Magnetic moments of Na5Ni9As7 (P-6)

The starting structure is Materials Project mp-1210228.

Method
VASP relaxed the atoms and the lattice in PBE, with PBE PAW potentials (Na_pv, Ni_pv, As), a 520 eV cutoff, Gaussian smearing of 0.1 eV and 3×3×7 k-points along the computed cell's own vectors. The spins are collinear and spin–orbit coupling is left out, so no moment has an orbital part. An atom's moment is the part within a sphere round it, so the atoms' moments needn't add up to the cell's.

Computing times, on virtual CPUs of a shared server
Method | k-points | Work | Runs | Total CPU time
PBE (VASP) | 3×3×7 | 1 cell of 21 atoms, relaxed | 4 | 3 h
A total includes any relaxation, mostly from another method's geometry, and further runs for band edges, spin states, other properties or references, whose cells and meshes can differ.

The PBE formation energy is against the pure elements, each relaxed by the same method, and has no fitted corrections. In a test on known compounds, such values lay typically 0.05 eV per atom from measured enthalpies, and over 0.18 in one case of ten. It doesn't show whether the crystal is stable against other compounds.

Structure
The crystal is hexagonal, P-6 (No. 174), with a = 9.664 Å, c = 3.971 Å. These and the sites are of the conventional cell, and the computed one has 21 atoms.

Element | Site | Position | Spin moment in PBE (μB)
Na | 3k | 0.2254, 0.1155, 1/2 | 0.00
Na | 1c | 1/3, 2/3, 0 | 0.00
Na | 1f | 2/3, 1/3, 1/2 | 0.00
Ni | 3j | 0.1226, 0.2970, 0 | 0.00
Ni | 3j | 0.6206, 0.0409, 0 | 0.00
Ni | 3k | 0.0475, 0.4432, 1/2 | 0.00
As | 3k | 0.2833, 0.4174, 1/2 | 0.00
As | 3j | 0.4264, 0.1137, 0 | 0.00
As | 1a | 0, 0, 0 | 0.00

Results
Property | Method and value
Net spin moment of the 21-atom cell | PBE gives 0.00 μB
Formation energy | PBE gives −0.288 eV/atom
Volume | PBE gives 15.30 Å³ per atom

In PBE the state given has no atom with a moment of 0.1 μB or more, and no gap or one of under 0.1 eV. Its spins started with sizes of 1.5 μB on Ni. The crystal was first relaxed from a start with parallel spins, and two other patterns of signs were then tried at that geometry. Both ended with much the same moments as the first. An order that wasn't tried may lie lower. The relaxation kept the symmetry of the atoms and their starting spins. Any distortions of under 0.02 Å were then averaged out.